Relaxed structures: Au6Ag5Ge

Films of Au6Ag5Ge with (010) faces were cut to different thicknesses. Each has the bulk's composition, and bare surfaces. Indices refer to the conventional cell of the ordered crystal (C2/m). The in-plane lattice was held at the bulk's, and all atoms relaxed.

Au6Ag5Ge (C2/m), relaxed in PBEsol:
{"group": "C2/m", "cell": {"a": 4.99, "b": 8.634, "c": 9.544, "beta": 99.9}, "sites": [["Ag", "2a", 0, 0, 0], ["Ag", "4g", 0, 0.3339, 0], ["Ag", "4h", 0, 0.1672, 0.5], ["Au", "4i", 0.2493, 0.5, 0.2501], ["Au", "8j", 0.2486, 0.167, 0.2487], ["Ge", "2d", 0, 0.5, 0.5]]}

The (010) surface of Au6Ag5Ge (C2/m), 4.3 Å film, relaxed in r2SCAN:
12
Lattice="9.698 -0.046 0 -0.8952 4.9388 0 0 0 15.8866" pbc="T T F"
Ag 0 0 6.532
Ag 4.401 2.446 6.534
Au 6.993 1.134 6.55
Au 1.81 3.759 6.55
Ge 4.849 -0.023 7.943
Au 2.162 1.284 7.943
Ag -0.448 2.469 7.943
Au 6.641 3.609 7.943
Au 6.993 1.134 9.336
Au 1.81 3.759 9.336
Ag 0 0 9.354
Ag 4.401 2.446 9.352

The (010) surface of Au6Ag5Ge (C2/m), 4.3 Å film, relaxed in PBEsol:
12
Lattice="9.5439 -0.0005 0 -0.8579 4.9161 0 0 0 15.8866" pbc="T T F"
Ag 4.343 2.458 6.543
Ag 0 0 6.557
Au 6.901 1.183 6.569
Au 1.785 3.733 6.569
Ge 4.772 0 7.943
Au 2.157 1.273 7.943
Ag -0.429 2.458 7.943
Au 6.529 3.642 7.943
Ag 0 0 9.33
Au 6.901 1.183 9.318
Ag 4.343 2.458 9.343
Au 1.785 3.733 9.318

The (010) surface of Au6Ag5Ge (C2/m), 8.6 Å film, relaxed in r2SCAN:
24
Lattice="9.698 -0.046 0 -0.8952 4.9388 0 0 0 20.2035" pbc="T T F"
Ag 0 0 6.474
Ag 4.401 2.446 6.575
Au 6.991 1.13 6.657
Au 1.812 3.762 6.657
Ge 4.849 -0.023 7.67
Au 2.166 1.264 7.823
Ag -0.448 2.469 7.797
Au 6.637 3.629 7.823
Ag 0 0 9.324
Au 7.102 1.285 9.488
Ag 4.401 2.446 9.489
Au 1.7 3.607 9.488
Ag 4.849 -0.023 10.715
Au 2.148 1.138 10.716
Au 6.655 3.755 10.716
Ag -0.448 2.469 10.88
Ag 0 0 12.406
Au 7.085 1.159 12.38
Au 1.718 3.733 12.38
Ge 4.401 2.446 12.534
Au 2.259 1.293 13.547
Au 6.544 3.6 13.547
Ag 4.849 -0.023 13.629
Ag -0.448 2.469 13.73

The (010) surface of Au6Ag5Ge (C2/m), 8.6 Å film, relaxed in PBEsol:
24
Lattice="9.5439 -0.0005 0 -0.8579 4.9161 0 0 0 20.2035" pbc="T T F"
Ag 0 0 6.555
Ag 4.343 2.458 6.587
Au 6.904 1.201 6.686
Au 1.782 3.714 6.686
Ge 4.772 0 7.72
Au 2.174 1.245 7.862
Ag -0.429 2.458 7.87
Au 6.512 3.67 7.862
Ag 0 0 9.356
Au 6.98 1.283 9.478
Ag 4.343 2.458 9.48
Au 1.706 3.633 9.478
Ag 4.772 0 10.724
Au 2.135 1.175 10.726
Au 6.551 3.741 10.726
Ag -0.429 2.458 10.848
Ag 0 0 12.334
Au 6.941 1.212 12.342
Au 1.745 3.703 12.342
Ge 4.343 2.458 12.483
Au 2.211 1.256 13.518
Au 6.475 3.659 13.518
Ag 4.772 0 13.617
Ag -0.429 2.458 13.649

The (010) surface of Au6Ag5Ge (C2/m), 13.0 Å film, relaxed in r2SCAN:
36
Lattice="9.698 -0.046 0 -0.8952 4.9388 0 0 0 24.5205" pbc="T T F"
Ag 0 0 6.453
Ag 4.401 2.446 6.459
Au 6.983 1.135 6.59
Au 1.82 3.757 6.59
Ge 4.849 -0.023 7.56
Au 2.16 1.262 7.831
Ag -0.448 2.469 7.759
Au 6.643 3.631 7.831
Ag 0 0 9.326
Ag 4.401 2.446 9.329
Au 7.109 1.217 9.426
Au 1.694 3.676 9.426
Ag 4.849 -0.023 10.705
Au 2.197 1.222 10.792
Ag -0.448 2.469 10.814
Au 6.606 3.671 10.792
Ag 0 0 12.26
Au 7.024 1.186 12.26
Ge 4.401 2.446 12.26
Au 1.778 3.707 12.26
Au 2.197 1.222 13.729
Ag -0.448 2.469 13.707
Au 6.606 3.671 13.729
Ag 4.849 -0.023 13.815
Au 7.109 1.217 15.095
Au 1.694 3.676 15.095
Ag 0 0 15.194
Ag 4.401 2.446 15.191
Au 2.16 1.262 16.689
Au 6.643 3.631 16.689
Ag -0.448 2.469 16.762
Ge 4.849 -0.023 16.96
Au 6.983 1.135 17.931
Au 1.82 3.757 17.931
Ag 0 0 18.067
Ag 4.401 2.446 18.061

The (010) surface of Au6Ag5Ge (C2/m), 13.0 Å film, relaxed in PBEsol:
36
Lattice="9.5439 -0.0005 0 -0.8579 4.9161 0 0 0 24.5205" pbc="T T F"
Ag 4.343 2.458 6.529
Ag 0 0 6.554
Au 6.895 1.191 6.655
Au 1.791 3.724 6.655
Ge 4.772 0 7.665
Au 2.159 1.251 7.889
Ag -0.429 2.458 7.856
Au 6.527 3.665 7.889
Ag 0 0 9.371
Ag 4.343 2.458 9.377
Au 6.984 1.244 9.453
Au 1.702 3.672 9.453
Ag 4.772 0 10.736
Au 2.167 1.225 10.812
Ag -0.429 2.458 10.831
Au 6.519 3.691 10.812
Ag 0 0 12.26
Au 6.911 1.221 12.26
Ge 4.343 2.458 12.26
Au 1.775 3.695 12.26
Au 2.167 1.225 13.708
Ag -0.429 2.458 13.689
Au 6.519 3.691 13.708
Ag 4.772 0 13.784
Ag 0 0 15.15
Au 6.984 1.244 15.067
Ag 4.343 2.458 15.144
Au 1.702 3.672 15.067
Au 2.159 1.251 16.631
Au 6.527 3.665 16.631
Ag -0.429 2.458 16.665
Ge 4.772 0 16.856
Au 6.895 1.191 17.865
Au 1.791 3.724 17.865
Ag 0 0 17.966
Ag 4.343 2.458 17.991
